Relaxed structures: ZrRh3B

In ZrRh3B, one Rh atom in 24 was replaced by Cu, Pd or Au. All runs used one cell of 40 atoms, in which the atoms and the lattice relaxed.

ZrRh3B (Pm-3m), relaxed in r2SCAN:
{"group": "Pm-3m", "cell": {"a": 4.11}, "sites": [["B", "1b", 0.5, 0.5, 0.5], ["Rh", "3c", 0, 0.5, 0.5], ["Zr", "1a", 0, 0, 0]]}

ZrRh3B (Pm-3m), relaxed in PBEsol:
{"group": "Pm-3m", "cell": {"a": 4.089}, "sites": [["B", "1b", 0.5, 0.5, 0.5], ["Rh", "3c", 0, 0.5, 0.5], ["Zr", "1a", 0, 0, 0]]}

ZrRh3B (Pm-3m), relaxed in r2SCAN+rVV10:
{"group": "Pm-3m", "cell": {"a": 4.099}, "sites": [["B", "1b", 0.5, 0.5, 0.5], ["Rh", "3c", 0, 0.5, 0.5], ["Zr", "1a", 0, 0, 0]]}

Cu substituting for Rh in ZrRh3B (Pm-3m), 1 in 24, relaxed in r2SCAN:
{"group": "P4/mmm", "cell": {"a": 8.22, "c": 8.21}, "sites": [["B", "2g", 0, 0, 0.2428], ["B", "2h", 0.5, 0.5, 0.2505], ["B", "4i", 0, 0.5, 0.2497], ["Cu", "1a", 0, 0, 0], ["Rh", "1b", 0, 0, 0.5], ["Rh", "1c", 0.5, 0.5, 0], ["Rh", "1d", 0.5, 0.5, 0.5], ["Rh", "2e", 0, 0.5, 0.5], ["Rh", "2f", 0, 0.5, 0], ["Rh", "8s", 0, 0.2488, 0.249], ["Rh", "8t", 0.2496, 0.5, 0.2513], ["Zr", "4j", 0.253, 0.253, 0], ["Zr", "4k", 0.2497, 0.2497, 0.5]]}

Cu substituting for Rh in ZrRh3B (Pm-3m), 1 in 24, relaxed in PBEsol:
{"group": "P4/mmm", "cell": {"a": 8.179, "c": 8.168}, "sites": [["B", "2g", 0, 0, 0.2426], ["B", "2h", 0.5, 0.5, 0.2505], ["B", "4i", 0, 0.5, 0.2497], ["Cu", "1a", 0, 0, 0], ["Rh", "1b", 0, 0, 0.5], ["Rh", "1c", 0.5, 0.5, 0], ["Rh", "1d", 0.5, 0.5, 0.5], ["Rh", "2e", 0, 0.5, 0.5], ["Rh", "2f", 0, 0.5, 0], ["Rh", "8s", 0, 0.2489, 0.2496], ["Rh", "8t", 0.2497, 0.5, 0.251], ["Zr", "4j", 0.2527, 0.2527, 0], ["Zr", "4k", 0.2497, 0.2497, 0.5]]}

Cu substituting for Rh in ZrRh3B (Pm-3m), 1 in 24, relaxed in r2SCAN+rVV10:
{"group": "P4/mmm", "cell": {"a": 8.198, "c": 8.188}, "sites": [["B", "2g", 0, 0, 0.2426], ["B", "2h", 0.5, 0.5, 0.2505], ["B", "4i", 0, 0.5, 0.2497], ["Cu", "1a", 0, 0, 0], ["Rh", "1b", 0, 0, 0.5], ["Rh", "1c", 0.5, 0.5, 0], ["Rh", "1d", 0.5, 0.5, 0.5], ["Rh", "2e", 0, 0.5, 0.5], ["Rh", "2f", 0, 0.5, 0], ["Rh", "8s", 0, 0.2488, 0.2491], ["Rh", "8t", 0.2497, 0.5, 0.2513], ["Zr", "4j", 0.2528, 0.2528, 0], ["Zr", "4k", 0.2497, 0.2497, 0.5]]}

Cu substituting for Rh in ZrRh3B (Pm-3m), 1 in 24, relaxed in HSE06:
{"group": "P4/mmm", "cell": {"a": 8.184, "c": 8.175}, "sites": [["B", "2g", 0, 0, 0.2449], ["B", "2h", 0.5, 0.5, 0.2507], ["B", "4i", 0, 0.5, 0.2496], ["Cu", "1a", 0, 0, 0], ["Rh", "1b", 0, 0, 0.5], ["Rh", "1c", 0.5, 0.5, 0], ["Rh", "1d", 0.5, 0.5, 0.5], ["Rh", "2e", 0, 0.5, 0.5], ["Rh", "2f", 0, 0.5, 0], ["Rh", "8s", 0, 0.2487, 0.2488], ["Rh", "8t", 0.2496, 0.5, 0.2512], ["Zr", "4j", 0.2536, 0.2536, 0], ["Zr", "4k", 0.2501, 0.2501, 0.5]]}

Pd substituting for Rh in ZrRh3B (Pm-3m), 1 in 24, relaxed in r2SCAN:
{"group": "P4/mmm", "cell": {"a": 8.225, "c": 8.236}, "sites": [["B", "2g", 0, 0, 0.2515], ["B", "2h", 0.5, 0.5, 0.2509], ["B", "4i", 0, 0.5, 0.2499], ["Pd", "1a", 0, 0, 0], ["Rh", "1b", 0, 0, 0.5], ["Rh", "1c", 0.5, 0.5, 0], ["Rh", "1d", 0.5, 0.5, 0.5], ["Rh", "2e", 0, 0.5, 0.5], ["Rh", "2f", 0, 0.5, 0], ["Rh", "8s", 0, 0.2499, 0.2511], ["Rh", "8t", 0.2498, 0.5, 0.2497], ["Zr", "4j", 0.2536, 0.2536, 0], ["Zr", "4k", 0.25, 0.25, 0.5]]}

Pd substituting for Rh in ZrRh3B (Pm-3m), 1 in 24, relaxed in PBEsol:
{"group": "P4/mmm", "cell": {"a": 8.184, "c": 8.193}, "sites": [["B", "2g", 0, 0, 0.2513], ["B", "2h", 0.5, 0.5, 0.2508], ["B", "4i", 0, 0.5, 0.2499], ["Pd", "1a", 0, 0, 0], ["Rh", "1b", 0, 0, 0.5], ["Rh", "1c", 0.5, 0.5, 0], ["Rh", "1d", 0.5, 0.5, 0.5], ["Rh", "2e", 0, 0.5, 0.5], ["Rh", "2f", 0, 0.5, 0], ["Rh", "8s", 0, 0.2499, 0.2511], ["Rh", "8t", 0.2498, 0.5, 0.2498], ["Zr", "4j", 0.2534, 0.2534, 0], ["Zr", "4k", 0.25, 0.25, 0.5]]}

Pd substituting for Rh in ZrRh3B (Pm-3m), 1 in 24, relaxed in r2SCAN+rVV10:
{"group": "P4/mmm", "cell": {"a": 8.203, "c": 8.213}, "sites": [["B", "2g", 0, 0, 0.2515], ["B", "2h", 0.5, 0.5, 0.2508], ["B", "4i", 0, 0.5, 0.2499], ["Pd", "1a", 0, 0, 0], ["Rh", "1b", 0, 0, 0.5], ["Rh", "1c", 0.5, 0.5, 0], ["Rh", "1d", 0.5, 0.5, 0.5], ["Rh", "2e", 0, 0.5, 0.5], ["Rh", "2f", 0, 0.5, 0], ["Rh", "8s", 0, 0.2499, 0.2509], ["Rh", "8t", 0.2498, 0.5, 0.2498], ["Zr", "4j", 0.2534, 0.2534, 0], ["Zr", "4k", 0.2501, 0.2501, 0.5]]}

Pd substituting for Rh in ZrRh3B (Pm-3m), 1 in 24, relaxed in HSE06:
{"group": "P4/mmm", "cell": {"a": 8.191, "c": 8.191}, "sites": [["B", "2g", 0, 0, 0.2523], ["B", "2h", 0.5, 0.5, 0.251], ["B", "4i", 0, 0.5, 0.2499], ["Pd", "1a", 0, 0, 0], ["Rh", "1b", 0, 0, 0.5], ["Rh", "1c", 0.5, 0.5, 0], ["Rh", "1d", 0.5, 0.5, 0.5], ["Rh", "2e", 0, 0.5, 0.5], ["Rh", "2f", 0, 0.5, 0], ["Rh", "8s", 0, 0.2498, 0.2505], ["Rh", "8t", 0.2498, 0.5, 0.2494], ["Zr", "4j", 0.2537, 0.2537, 0], ["Zr", "4k", 0.25, 0.25, 0.5]]}

Au substituting for Rh in ZrRh3B (Pm-3m), 1 in 24, relaxed in r2SCAN:
{"group": "P4/mmm", "cell": {"a": 8.238, "c": 8.262}, "sites": [["Au", "1a", 0, 0, 0], ["B", "2g", 0, 0, 0.2553], ["B", "2h", 0.5, 0.5, 0.2516], ["B", "4i", 0, 0.5, 0.2498], ["Rh", "1b", 0, 0, 0.5], ["Rh", "1c", 0.5, 0.5, 0], ["Rh", "1d", 0.5, 0.5, 0.5], ["Rh", "2e", 0, 0.5, 0.5], ["Rh", "2f", 0, 0.5, 0], ["Rh", "8s", 0, 0.2504, 0.2525], ["Rh", "8t", 0.25, 0.5, 0.2496], ["Zr", "4j", 0.2573, 0.2573, 0], ["Zr", "4k", 0.2503, 0.2503, 0.5]]}

Au substituting for Rh in ZrRh3B (Pm-3m), 1 in 24, relaxed in PBEsol:
{"group": "P4/mmm", "cell": {"a": 8.193, "c": 8.224}, "sites": [["Au", "1a", 0, 0, 0], ["B", "2g", 0, 0, 0.2551], ["B", "2h", 0.5, 0.5, 0.2514], ["B", "4i", 0, 0.5, 0.2498], ["Rh", "1b", 0, 0, 0.5], ["Rh", "1c", 0.5, 0.5, 0], ["Rh", "1d", 0.5, 0.5, 0.5], ["Rh", "2e", 0, 0.5, 0.5], ["Rh", "2f", 0, 0.5, 0], ["Rh", "8s", 0, 0.2504, 0.2526], ["Rh", "8t", 0.25, 0.5, 0.2497], ["Zr", "4j", 0.2568, 0.2568, 0], ["Zr", "4k", 0.2504, 0.2504, 0.5]]}

Au substituting for Rh in ZrRh3B (Pm-3m), 1 in 24, relaxed in r2SCAN+rVV10:
{"group": "P4/mmm", "cell": {"a": 8.216, "c": 8.238}, "sites": [["Au", "1a", 0, 0, 0], ["B", "2g", 0, 0, 0.2554], ["B", "2h", 0.5, 0.5, 0.2515], ["B", "4i", 0, 0.5, 0.2498], ["Rh", "1b", 0, 0, 0.5], ["Rh", "1c", 0.5, 0.5, 0], ["Rh", "1d", 0.5, 0.5, 0.5], ["Rh", "2e", 0, 0.5, 0.5], ["Rh", "2f", 0, 0.5, 0], ["Rh", "8s", 0, 0.2504, 0.2522], ["Rh", "8t", 0.25, 0.5, 0.2498], ["Zr", "4j", 0.2571, 0.2571, 0], ["Zr", "4k", 0.2504, 0.2504, 0.5]]}

Au substituting for Rh in ZrRh3B (Pm-3m), 1 in 24, relaxed in HSE06:
{"group": "P4/mmm", "cell": {"a": 8.195, "c": 8.24}, "sites": [["Au", "1a", 0, 0, 0], ["B", "2g", 0, 0, 0.256], ["B", "2h", 0.5, 0.5, 0.2516], ["B", "4i", 0, 0.5, 0.2496], ["Rh", "1b", 0, 0, 0.5], ["Rh", "1c", 0.5, 0.5, 0], ["Rh", "1d", 0.5, 0.5, 0.5], ["Rh", "2e", 0, 0.5, 0.5], ["Rh", "2f", 0, 0.5, 0], ["Rh", "8s", 0, 0.2505, 0.252], ["Rh", "8t", 0.2499, 0.5, 0.2504], ["Zr", "4j", 0.2575, 0.2575, 0], ["Zr", "4k", 0.2504, 0.2504, 0.5]]}
